Ta3MnRu2 (P4/mmm)

The starting structure is a calculated one from the Alexandria database (agm003436259).

How was it computed?
The geometry is from r2SCAN (our DFT code, 500 eV cutoff) under symmetry constraints. Single-point runs followed with the hybrid HSE06 (our DFT code). Values from PBEsol (our DFT code) and the machine-learned potential MACE-MPA-0 follow a separate relaxation.

Computing times, on virtual CPUs of a shared AMD EPYC server
Method | k-points | One run
r2SCAN (our DFT code) | 12×12×4 | 43 s on 1 CPU
r2SCAN (VASP) | 12×12×4 | not given
PBEsol (our DFT code) | 12×12×4 | 32 s on 1 CPU
r2SCAN-L (VASP) | 12×12×4 | not given
r2SCAN+rVV10 (our DFT code) | 12×12×4 | 33 s on 1 CPU
HSE06 (our DFT code) | 11×11×4 | 44 s on 6 CPUs
MACE-MPA-0 | n/a | under 1 s on 1 CPU
One run is the wall time to compute the 6-atom cell from scratch, at fixed geometry with those k-points, plus any analysis of its bands, orbitals and charges, which differs between methods.

The properties listed below are for a state with no moment on Mn. The formation energy's elemental references include antiferromagnetic fcc Mn. HSE06 tends to make a metal's bands too wide and its moments too large, so a GGA is often nearer to measurement. The density of states is a broadened average over interpolated bands, and can be 20% or more from the value at the Fermi level itself.

Where are the atoms?
The crystal is tetragonal (P4/mmm). Its primitive cell in extended XYZ format, in Å:
6
Lattice="3.0578 0 0 0 3.0578 0 0 0 9.7549" pbc="T T T"
Mn 1.529 1.529 4.877
Ru 1.529 1.529 1.775
Ru 1.529 1.529 7.98
Ta 0 0 0
Ta 0 0 3.358
Ta 0 0 6.397

What does the calculation predict?
Property | Method and value
Formation energy (eV/atom) | r2SCAN gives −0.287, PBEsol gives −0.291, MACE-MPA-0 gives −0.326
Volume per atom (Å³) | r2SCAN gives 15.20, PBEsol gives 14.95, MACE-MPA-0 gives 15.33
Bulk modulus (GPa) | PBEsol gives 265, MACE-MPA-0 gives 211
Density of states at E_F (states/eV per atom) | r2SCAN gives 0.80, HSE06 gives 0.63, PBEsol gives 0.84
Shear modulus (GPa) | PBEsol gives 93, MACE-MPA-0 gives 62
Debye temperature from elasticity (K) | PBEsol gives 340, MACE-MPA-0 gives 280
Highest phonon at Γ (cm⁻¹) | PBEsol gives 257, MACE-MPA-0 gives 198

It has no band gap in r2SCAN, and the states at the Fermi level are mainly Ta d and Ru d. It has none in HSE06 either.

What is known of its stability?
At 0 K, PBEsol finds no imaginary vibration at the zone centre.